Relaxed structures: SiGe

The crystal structure of SiGe was changed from P3m1 to wurtzite, zinc blende or NiAs type. The composition was held, and the atoms and the lattice relaxed within each structure's symmetry.

SiGe (P3m1), relaxed in LDA (CP2K):
{"group": "P3m1", "cell": {"a": 3.878, "c": 9.496}, "sites": [["Ge", "1a", 0, 0, 0.498], ["Ge", "1b", "1/3", "2/3", 0.1656], ["Ge", "1c", "2/3", "1/3", 0.5864], ["Si", "1a", 0, 0, 0.2488], ["Si", "1b", "1/3", "2/3", 0.9148], ["Si", "1c", "2/3", "1/3", 0.8364]]}

SiGe (P63/mmc), unstable to distortion according to a learned potential, relaxed in PBEsol (VASP):
{"group": "P6_3/mmc", "cell": {"a": 3.76, "c": 5.761}, "sites": [["Ge", "2c", "1/3", "2/3", 0.25], ["Si", "2a", 0, 0, 0]]}
